Crystal record: Al2Ge2O5 (P-3m1)

Al2Ge2O5 was built from Sc2Ge2O5 (P-3m1; itself made from Ge2Sb2Te5 by substitution) by replacing Sc by Al.

How was it computed?
The geometry is from rev-vdW-DF2 (VASP, 520 eV cutoff) under symmetry constraints.

Computing times, on virtual CPUs of a shared server
Method | k-points | One run
rev-vdW-DF2 (VASP) | 9×9×2 | not given
r2SCAN (GPAW) | 9×9×2 | 2.6 min on 2 CPUs
One run is the wall time to compute the 9-atom cell from scratch, at fixed geometry with those k-points, plus any analysis of its bands, orbitals and charges, which differs between methods.

A machine-learned potential finds that this structure, once disturbed, distorts and gains at least 258 meV per atom.

Where are the atoms?
data_Al2Ge2O5
_symmetry_space_group_name_H-M 'P-3m1'
_symmetry_Int_Tables_number 164
_cell_length_a 2.988
_cell_length_b 2.988
_cell_length_c 13.002
_cell_angle_alpha 90
_cell_angle_beta 90
_cell_angle_gamma 120
loop_
_atom_site_label
_atom_site_fract_x
_atom_site_fract_y
_atom_site_fract_z
O1 0 0 0
O2 0.3333 0.6667 0.2413
O3 0.6667 0.3333 0.3912
Al1 0 0 0.3417
Ge1 0.6667 0.3333 0.118

Al has 6 O at 1.84 to 2.16 Å; Ge has 6 O at 2.31 to 2.36 Å.

What does the calculation predict?
Property | rev-vdW-DF2
Formation energy (eV/atom) | −1.955
Volume per atom (Å³) | 11.17
Highest TO phonon at Γ (cm⁻¹) | 642

It has no band gap in rev-vdW-DF2.

What is known of its stability?
At 0 K, rev-vdW-DF2 finds it unstable, with imaginary vibration at the zone centre (down to 158i cm⁻¹).